HgAs2 (I4122)

This crystal was built from CdAs2 (I4122) by replacing Cd by Hg.

Method
The geometry is from r2SCAN (VASP, 450 eV cutoff) under symmetry constraints. Single-point runs followed with BLYP (Quantum ESPRESSO). Values from PBEsol (VASP) and the machine-learned potential PET-OMAD-S follow a separate relaxation.

Computing times, on virtual CPUs of a shared Intel Xeon server
Method | k-points | One run
r2SCAN (VASP) | 8×8×8 | not given
r2SCAN (GPAW) | 8×8×8 | 3.6 min on 6 CPUs
PBEsol (VASP) | 8×8×8 | not given
BLYP (Quantum ESPRESSO) | 8×8×8 | not given
LAK (VASP) | 8×8×8 | not given
HSE03 (VASP) | 5×5×5 | not given
PET-OMAD-S | n/a | under 1 s on 1 CPU
One run is the wall time to compute the 6-atom cell from scratch, at fixed geometry with those k-points, plus any analysis of its bands, orbitals and charges, which differs between methods.

A machine-learned potential finds that this structure, once disturbed, distorts and gains at least 18 meV per atom. The density of states is a broadened average over interpolated bands, and can be 20% or more from the value at the Fermi level itself.

Structure
data_HgAs2
_symmetry_space_group_name_H-M 'I4122'
_symmetry_Int_Tables_number 98
_cell_length_a 8.074
_cell_length_b 8.074
_cell_length_c 4.808
_cell_angle_alpha 90
_cell_angle_beta 90
_cell_angle_gamma 90
loop_
_atom_site_label
_atom_site_fract_x
_atom_site_fract_y
_atom_site_fract_z
As1 0.25 0.0641 0.375
Hg1 0 0 0

Properties
Formation energy (eV/atom): r2SCAN gives 0.025, PBEsol gives 0.060, PET-OMAD-S gives 0.056
Volume per atom (Å³): r2SCAN gives 26.12, PBEsol gives 25.28, PET-OMAD-S gives 25.36
Bulk modulus (GPa): PET-OMAD-S gives 39
Density of states within 0.4 eV of E_F (states/eV per atom): r2SCAN gives 0.15, PBEsol gives 0.18, BLYP gives 0.20

It has no band gap in r2SCAN.

Stability
At 0 K, PET-OMAD-S finds a vibration that is very soft or unstable. In r2SCAN it is unstable against its elements.